Relaxed structures: WCr2PtN

One point defect at a time was put into WCr2PtN: Cr vacancy; W vacancy; Cr-on-W antisite. The perfect cell has 40 atoms. Its lattice was held, and the atoms relaxed.

A neutral Cr vacancy in WCr2PtN (P4/mmm), 40-atom cell, spin-polarized, relaxed in r2SCAN:
{"group": "Immm", "cell": {"a": 7.897, "b": 7.897, "c": 16.108}, "sites": [["Cr", "2b", 0, 0.5, 0.5], ["Cr", "2c", 0, 0, 0.5], ["Cr", "2d", 0, 0.5, 0], ["Cr", "4i", 0, 0, 0.2474], ["Cr", "4j", 0, 0.5, 0.2587], ["Cr", "8k", 0.25, 0.25, 0.25], ["Cr", "8n", 0.2402, 0.2473, 0], ["N", "4e", 0.2466, 0, 0], ["N", "4f", 0.2498, 0, 0.5], ["N", "8m", 0.2498, 0.5, 0.2513], ["Pt", "8l", 0, 0.2491, 0.3757], ["Pt", "8l", 0, 0.2578, 0.1291], ["W", "8m", 0.2313, 0, 0.1226], ["W", "8m", 0.2467, 0, 0.3745]]}

A neutral Cr vacancy in WCr2PtN (P4/mmm), 40-atom cell, spin-polarized, relaxed in PBEsol:
{"group": "Immm", "cell": {"a": 7.711, "b": 7.711, "c": 16.021}, "sites": [["Cr", "2b", 0, 0.5, 0.5], ["Cr", "2c", 0, 0, 0.5], ["Cr", "2d", 0, 0.5, 0], ["Cr", "4i", 0, 0, 0.2466], ["Cr", "4j", 0, 0.5, 0.2594], ["Cr", "8k", 0.25, 0.25, 0.25], ["Cr", "8n", 0.2472, 0.2484, 0], ["N", "4e", 0.2371, 0, 0], ["N", "4f", 0.2497, 0, 0.5], ["N", "8m", 0.2496, 0.5, 0.2506], ["Pt", "8l", 0, 0.2529, 0.3761], ["Pt", "8l", 0, 0.2584, 0.1289], ["W", "8m", 0.2413, 0, 0.1226], ["W", "8m", 0.2438, 0, 0.3747]]}

A neutral W vacancy in WCr2PtN (P4/mmm), 40-atom cell, spin-polarized, relaxed in r2SCAN:
{"group": "I-4m2", "cell": {"a": 7.897, "c": 16.108}, "sites": [["Cr", "8i", 0, 0.244, 0.1162], ["Cr", "8i", 0, 0.2441, 0.8838], ["Cr", "8i", 0, 0.2508, 0.3712], ["Cr", "8i", 0, 0.2508, 0.6289], ["N", "4e", 0, 0, 0.1251], ["N", "4e", 0, 0, 0.375], ["N", "4f", 0, 0.5, 0.1248], ["N", "4f", 0, 0.5, 0.6248], ["Pt", "8g", 0.2391, 0.2391, 0.5], ["Pt", "8h", 0.25, 0.25, 0.25], ["W", "2b", 0, 0, 0.5], ["W", "2c", 0, 0.5, 0.25], ["W", "2d", 0, 0.5, 0.75], ["W", "4e", 0, 0, 0.2498], ["W", "4f", 0, 0.5, 0.5]]}

A neutral W vacancy in WCr2PtN (P4/mmm), 40-atom cell, spin-polarized, relaxed in PBEsol:
{"group": "I4/mmm", "cell": {"a": 7.711, "c": 16.021}, "sites": [["Cr", "16n", 0, 0.2442, 0.1224], ["Cr", "16n", 0, 0.2499, 0.3723], ["N", "4e", 0, 0, 0.1114], ["N", "4e", 0, 0, 0.3718], ["N", "8g", 0, 0.5, 0.1251], ["Pt", "8f", 0.25, 0.25, 0.25], ["Pt", "8h", 0.2456, 0.2456, 0.5], ["W", "2b", 0, 0, 0.5], ["W", "4c", 0, 0.5, 0], ["W", "4d", 0, 0.5, 0.25], ["W", "4e", 0, 0, 0.2444]]}

A neutral Cr-on-W antisite in WCr2PtN (P4/mmm), 40-atom cell, spin-polarized, relaxed in r2SCAN:
{"group": "I-4m2", "cell": {"a": 7.897, "c": 16.108}, "sites": [["Cr", "2a", 0, 0, 0], ["Cr", "8i", 0, 0.2488, 0.8789], ["Cr", "8i", 0, 0.2496, 0.3748], ["Cr", "8i", 0, 0.25, 0.6274], ["Cr", "8i", 0, 0.2503, 0.1269], ["N", "4e", 0, 0, 0.122], ["N", "4e", 0, 0, 0.3743], ["N", "4f", 0, 0.5, 0.125], ["N", "4f", 0, 0.5, 0.625], ["Pt", "8g", 0.2458, 0.2458, 0.5], ["Pt", "8h", 0.2499, 0.2501, 0.75], ["W", "2b", 0, 0, 0.5], ["W", "2c", 0, 0.5, 0.25], ["W", "2d", 0, 0.5, 0.75], ["W", "4e", 0, 0, 0.249], ["W", "4f", 0, 0.5, 0.0003]]}

A neutral Cr-on-W antisite in WCr2PtN (P4/mmm), 40-atom cell, spin-polarized, relaxed in PBEsol:
{"group": "I-4m2", "cell": {"a": 7.711, "c": 16.021}, "sites": [["Cr", "2a", 0, 0, 0], ["Cr", "8i", 0, 0.2485, 0.8793], ["Cr", "8i", 0, 0.2491, 0.127], ["Cr", "8i", 0, 0.2496, 0.3769], ["Cr", "8i", 0, 0.25, 0.6285], ["N", "4e", 0, 0, 0.1188], ["N", "4e", 0, 0, 0.3734], ["N", "4f", 0, 0.5, 0.1251], ["N", "4f", 0, 0.5, 0.625], ["Pt", "8g", 0.2499, 0.2499, 0.5], ["Pt", "8h", 0.2498, 0.2502, 0.75], ["W", "2b", 0, 0, 0.5], ["W", "2c", 0, 0.5, 0.25], ["W", "2d", 0, 0.5, 0.75], ["W", "4e", 0, 0, 0.2474], ["W", "4f", 0, 0.5, 0.0001]]}
